Relaxed structures: LaCuOTe

Films of LaCuOTe with (100) faces were cut to different thicknesses. Each has the bulk's composition, and bare surfaces. Indices refer to the conventional cell of the ordered crystal (P4/nmm). The in-plane lattice was held at the bulk's, and all atoms relaxed.

The (100) surface of LaCuOTe (P4/nmm), 4.1 Å film, relaxed in PBEsol (VASP):
8
Lattice="4.1347 0 0 0 9.1771 0 0 0 15.0675" pbc="T T F"
Te 0 3.412 5.857
O 2.067 8.606 6.758
Cu 2.067 4.455 6.936
La 0 7.733 7.326
La 2.067 1.444 7.741
Cu 0 4.722 8.132
O 0 0.571 8.31
Te 2.067 5.765 9.211

The (100) surface of LaCuOTe (P4/nmm), 6.2 Å film, relaxed in PBEsol (VASP):
12
Lattice="4.1347 0 0 0 9.1771 0 0 0 17.1349" pbc="T T F"
Te 0 3.06 6.259
La 0 8.24 6.625
O 2.067 9.103 6.604
Cu 2.067 4.239 7.138
O 0 0.167 8.567
La 2.067 1.392 8.567
Cu 0 4.244 8.567
Te 2.067 6.36 8.567
Cu 2.067 4.239 9.997
La 0 8.24 10.51
O 2.067 9.103 10.531
Te 0 3.06 10.876

The (100) surface of LaCuOTe (P4/nmm), 8.3 Å film, relaxed in PBEsol (VASP):
16
Lattice="4.1347 0 0 0 9.1771 0 0 0 19.2024" pbc="T T F"
Te 0 2.957 6.344
O 2.067 8.98 6.594
La 0 8.083 6.671
Cu 2.067 4.136 7.126
La 2.067 1.223 8.497
Te 2.067 6.241 8.523
O 0 0.004 8.589
Cu 0 4.446 8.58
Cu 2.067 4.731 10.623
O 2.067 9.173 10.613
Te 0 2.936 10.679
La 0 7.954 10.706
Cu 0 5.041 12.076
La 2.067 1.094 12.531
O 0 0.198 12.609
Te 2.067 6.22 12.859

The (100) surface of LaCuOTe (P4/nmm), 10.3 Å film, relaxed in PBEsol (VASP):
20
Lattice="4.1347 0 0 0 9.1771 0 0 0 21.2699" pbc="T T F"
Te 0 3.045 6.289
O 2.067 9.014 6.599
La 0 8.119 6.672
Cu 2.067 4.226 7.083
La 2.067 1.31 8.495
Cu 0 4.484 8.528
O 0 0.098 8.562
Te 2.067 6.276 8.587
O 2.067 0.115 10.635
Te 0 2.994 10.635
Cu 2.067 4.6 10.635
La 0 8.127 10.635
O 0 0.098 12.708
Cu 0 4.484 12.742
Te 2.067 6.276 12.683
La 2.067 1.31 12.775
Cu 2.067 4.226 14.187
La 0 8.119 14.598
O 2.067 9.014 14.671
Te 0 3.045 14.981
